Relaxed structures: AlPN2

The amount of Ge in a sheet of AlPN2 was varied, by putting it in place of one Al atom in cells of 32 and 16 atoms. In each cell the atoms and the in-plane lattice relaxed.

A sheet of AlPN2, relaxed in PBE (GPAW):
8
Lattice="5.1945 0 0 0 2.9131 0 0 0 16.5087" pbc="T T F"
N 3.091 0 6.457
N 0.744 1.457 6.525
Al 4.926 0 6.962
P 2.293 1.457 7.085
P 4.909 0 9.424
Al 2.276 1.457 9.547
N 1.263 0 9.984
N 4.111 1.457 10.052

Ge substituting for Al in a sheet of AlPN2, 12.5% Ge, spin-polarized, relaxed in PBE (GPAW):
32
Lattice="5.1417 -5.9506 0 5.1417 5.9506 0 0 0 16.5087" pbc="T T F"
N 3.014 -3.031 6.435
N 3.066 0 6.436
N 8.17 0 6.427
N 3.014 3.031 6.435
N 5.865 -4.46 6.539
N 5.818 -1.472 6.53
N 5.818 1.472 6.53
N 5.865 4.46 6.539
Al 4.843 -2.991 6.945
Al 4.843 2.991 6.945
Al 10.011 0 6.954
P 2.286 -1.527 7.073
P 7.415 -1.46 7.076
P 2.286 1.527 7.073
P 7.415 1.46 7.076
Ge 4.85 0 7.177
P 4.86 -2.993 9.414
P 9.994 0 9.408
P 4.86 2.993 9.414
Al 2.269 -1.488 9.529
Al 7.418 -1.489 9.537
Al 2.269 1.488 9.529
Al 7.418 1.489 9.537
P 4.865 0 9.584
N 6.423 -2.974 9.945
N 1.281 0 9.923
N 6.423 2.974 9.945
N 4.099 -4.458 10.043
N 4.095 -1.461 10.05
N 6.437 0 10.002
N 4.095 1.461 10.05
N 4.099 4.458 10.043

Ge substituting for Al in a sheet of AlPN2, 25% Ge, relaxed in PBE (GPAW):
16
Lattice="0 -6.0455 0 5.1008 3.0228 0 0 0 16.5087" pbc="T T F"
N 2.986 -3.023 6.344
N 0.67 -4.52 6.524
N 0.67 -1.526 6.524
N 2.992 0 6.503
Al 4.792 -3.023 6.882
P 2.271 -4.466 7.065
P 2.271 -1.579 7.065
Ge 4.817 0 7.192
P 4.788 -3.023 9.368
Al 2.258 -4.516 9.522
Al 2.258 -1.53 9.522
P 4.851 0 9.605
N 1.28 0 9.826
N 4.08 -1.477 10.029
N 4.08 1.477 10.029
N 1.312 -3.023 10.068
